Monoclinic RuNiGeSi from first principles

The starting structure is that of NiGe (Pnma), with half of the Ni replaced by Ru and half of the Ge replaced by Si in one ordered arrangement.

PBE: plane-wave DFT, gave the structure
SevenNet-l3i5: machine-learned potential, relaxed for itself
r2SCAN: meta-GGA DFT, relaxed for itself

Computing times, on virtual CPUs of a shared Intel Xeon (Granite Rapids) server
Method | k-points | One run
PBE | 7×13×6 | 3.8 min on 2 CPUs
r2SCAN | 7×13×6 | 3.4 min on 2 CPUs
HSE03 | 4×7×4 | 2.9 min on 4 CPUs
SevenNet-l3i5 | n/a | under 1 s on 1 CPU
One run is the wall time to compute the 8-atom cell from scratch, at fixed geometry with those k-points, plus any analysis of its bands, orbitals and charges, which differs between methods.

The properties listed below are for a state with no moment on Ni.

The crystal is monoclinic, Pm (No. 6), with a = 5.541 Å, b = 3.118 Å, c = 6.365 Å, β = 90.3°. Its sites are Si 1a (0.684, 0, 0.060), 1b (0.307, 1/2, 0.942); Ni 1b (0.501, 1/2, 0.289), 1a (0.002, 0, 0.810); Ge 1a (0.197, 0, 0.437), 1b (0.814, 1/2, 0.563); Ru 1a (0.501, 0, 0.710), 1b (0.993, 1/2, 0.189).

At 0 K, PBE finds no imaginary vibration at the zone centre.

Property | Method and value
Formation energy (eV/atom) | PBE gives −0.437, SevenNet-l3i5 gives −0.454, r2SCAN gives −0.438
Volume per atom (Å³) | PBE gives 13.74, SevenNet-l3i5 gives 13.71, r2SCAN gives 13.42
Bulk modulus (GPa) | PBE gives 175, SevenNet-l3i5 gives 179
Shear modulus (GPa) | PBE gives 97, SevenNet-l3i5 gives 60

It has no band gap in PBE.